Relaxed structures: TiNbO4

Films of TiNbO4 with (010) faces were cut to different thicknesses. Each has the bulk's composition, and bare surfaces. Indices refer to the conventional cell of the ordered crystal (Pnc2). The in-plane lattice was held at the bulk's, and all atoms relaxed.

TiNbO4 (Pnc2), spin-polarized, relaxed in PBEsol (Quantum ESPRESSO):
{"group": "Pnc2", "cell": {"a": 5.027, "b": 4.662, "c": 5.588}, "sites": [["Nb", "2b", 0.5, 0, 0.8411], ["O", "4c", 0.1642, 0.2294, 0.8739], ["O", "4c", 0.334, 0.7248, 0.6261], ["Ti", "2a", 0, 0, 0.1588]]}

The (010) surface of TiNbO4 (Pnc2), 4.7 Å film, spin-polarized, relaxed in PBEsol (Quantum ESPRESSO):
12
Lattice="5.5881 0 0 0 5.0265 0 0 0 17.4688" pbc="T T F"
O 2.454 0.931 6.394
O 3.429 3.472 6.603
Nb 2.174 2.363 7.529
Ti 3.397 4.912 7.675
O 1.934 4.223 8.536
O 0.582 1.692 8.614
O 3.377 1.692 8.855
O 4.728 4.223 8.933
Ti 0.603 4.912 9.793
Nb 4.968 2.363 9.94
O 0.635 3.472 10.866
O 5.248 0.931 11.074

The (010) surface of TiNbO4 (Pnc2), 7.0 Å film, spin-polarized, relaxed in PBEsol (Quantum ESPRESSO):
18
Lattice="5.5881 0 0 0 5.0265 0 0 0 19.8014" pbc="T T F"
O 2.29 0.757 6.511
O 3.328 3.354 6.562
Nb 2.167 2.22 7.584
Ti 3.42 4.733 7.721
O 3.526 1.535 8.686
O 0.639 1.714 8.701
O 2.054 4.053 8.708
O 4.928 4.257 8.75
Ti 0.714 0 9.901
Nb 4.875 2.513 9.901
O 4.928 0.769 11.052
O 2.054 0.974 11.093
O 0.639 3.312 11.1
O 3.526 3.491 11.116
Ti 3.42 0.293 12.08
Nb 2.167 2.806 12.217
O 3.328 1.673 13.239
O 2.29 4.27 13.29

The (010) surface of TiNbO4 (Pnc2), 9.3 Å film, spin-polarized, relaxed in PBEsol (Quantum ESPRESSO):
24
Lattice="5.5881 0 0 0 5.0265 0 0 0 22.1339" pbc="T T F"
O 2.401 0.879 6.494
O 3.363 3.448 6.589
Nb 2.171 2.316 7.588
Ti 3.454 4.824 7.75
O 0.576 1.787 8.596
O 2.047 4.162 8.644
O 3.486 1.631 8.743
O 4.89 4.24 8.831
Ti 0.711 0.188 9.866
Nb 4.885 2.5 10.002
O 0.682 3.418 10.919
O 2.069 0.766 11.072
O 4.863 0.766 11.062
O 3.476 3.418 11.215
Nb 2.091 2.5 12.132
Ti 3.505 0.188 12.268
O 2.096 4.24 13.303
O 0.692 1.631 13.391
O 3.37 1.787 13.537
O 4.841 4.162 13.49
Ti 0.66 4.824 14.384
Nb 4.965 2.316 14.546
O 0.569 3.448 15.545
O 5.195 0.879 15.64
